Relaxed structures: HfTa4C5

Films of HfTa4C5 were cut with (001) or (110) faces. Each has the bulk's composition, and bare surfaces. Indices refer to the conventional cell of the ordered crystal (I4/mmm). On the cubic axes of the simpler crystal in which Hf and Ta aren't told apart, (001) is of the type {100} and (110) is of the type {100}. The in-plane lattice was held at the bulk's, and all atoms relaxed.

HfTa4C5 (I4/mmm), relaxed in PBEsol (VASP):
{"group": "I4/mmm", "cell": {"a": 3.164, "c": 22.332}, "sites": [["C", "2a", 0, 0, 0], ["C", "4e", 0, 0, 0.2002], ["C", "4e", 0, 0, 0.3984], ["Hf", "2b", 0, 0, 0.5], ["Ta", "4e", 0, 0, 0.1005], ["Ta", "4e", 0, 0, 0.2994]]}

The (001) surface of HfTa4C5 (I4/mmm), 11.2 Å film, relaxed in r2SCAN (VASP):
10
Lattice="3.1822 0 0 0 3.1822 0 0 0 21.959" pbc="T T F"
C 1.591 1.591 6.426
Ta 0 0 6.598
C 0 0 8.684
Ta 1.591 1.591 8.737
Hf 0 0 10.979
C 1.591 1.591 10.979
Ta 1.591 1.591 13.222
C 0 0 13.275
Ta 0 0 15.361
C 1.591 1.591 15.533

The (001) surface of HfTa4C5 (I4/mmm), 11.2 Å film, relaxed in PBEsol (VASP):
10
Lattice="3.1639 0 0 0 3.1639 0 0 0 21.959" pbc="T T F"
C 1.582 1.582 6.448
Ta 0 0 6.621
C 0 0 8.699
Ta 1.582 1.582 8.753
Hf 0 0 10.979
C 1.582 1.582 10.979
Ta 1.582 1.582 13.206
C 0 0 13.26
Ta 0 0 15.338
C 1.582 1.582 15.511

The (110) surface of HfTa4C5 (I4/mmm), 8.9 Å film, relaxed in r2SCAN (VASP):
40
Lattice="4.5003 0 0 -2.2502 11.2262 0 0 0 19.7117" pbc="T T F"
C 2.25 0 6.42
C 0 2.294 6.448
C 2.25 8.932 6.448
Hf 0 0 6.467
C 2.25 4.497 6.469
C 0 6.729 6.469
Ta 2.25 2.281 6.631
Ta 0 8.946 6.631
Ta 0 4.505 6.661
Ta 2.25 6.721 6.661
C 0 0 8.664
Hf 2.25 0 8.742
C 2.25 2.269 8.684
C 0 4.484 8.697
C 2.25 6.742 8.697
C 0 8.957 8.684
Ta 0 2.214 8.8
Ta 2.25 4.495 8.824
Ta 0 6.731 8.824
Ta 2.25 9.012 8.8
Ta 2.25 2.214 10.912
Ta 0 4.495 10.888
Ta 2.25 6.731 10.888
Ta 0 9.012 10.912
Hf 0 0 10.969
C 2.25 0 11.048
C 0 2.269 11.028
C 2.25 4.484 11.015
C 0 6.742 11.015
C 2.25 8.957 11.028
Ta 0 2.281 13.081
Ta 2.25 4.505 13.051
Ta 0 6.721 13.051
Ta 2.25 8.946 13.081
Hf 2.25 0 13.245
C 0 4.497 13.243
C 2.25 6.729 13.243
C 0 0 13.292
C 2.25 2.294 13.264
C 0 8.932 13.264

The (110) surface of HfTa4C5 (I4/mmm), 8.9 Å film, relaxed in PBEsol (VASP):
40
Lattice="4.4744 0 0 -2.2372 11.1662 0 0 0 19.7117" pbc="T T F"
C 2.237 0 6.433
Hf 0 0 6.489
C 0 2.279 6.467
C 2.237 4.473 6.488
C 0 6.693 6.488
C 2.237 8.887 6.467
Ta 2.237 2.265 6.647
Ta 0 8.902 6.647
Ta 0 4.479 6.674
Ta 2.237 6.687 6.674
C 0 0 8.673
C 2.237 2.257 8.698
C 0 4.46 8.71
C 2.237 6.706 8.71
C 0 8.909 8.698
Hf 2.237 0 8.751
Ta 0 2.207 8.798
Ta 2.237 4.473 8.82
Ta 0 6.693 8.82
Ta 2.237 8.959 8.798
Ta 2.237 2.207 10.914
Ta 0 4.473 10.892
Ta 2.237 6.693 10.892
Ta 0 8.959 10.914
Hf 0 0 10.961
C 2.237 0 11.039
C 0 2.257 11.014
C 2.237 4.46 11.002
C 0 6.706 11.002
C 2.237 8.909 11.014
Ta 2.237 4.479 13.038
Ta 0 6.687 13.038
Ta 0 2.265 13.065
Ta 2.237 8.902 13.065
Hf 2.237 0 13.223
C 2.237 2.279 13.245
C 0 4.473 13.224
C 2.237 6.693 13.224
C 0 8.887 13.245
C 0 0 13.279
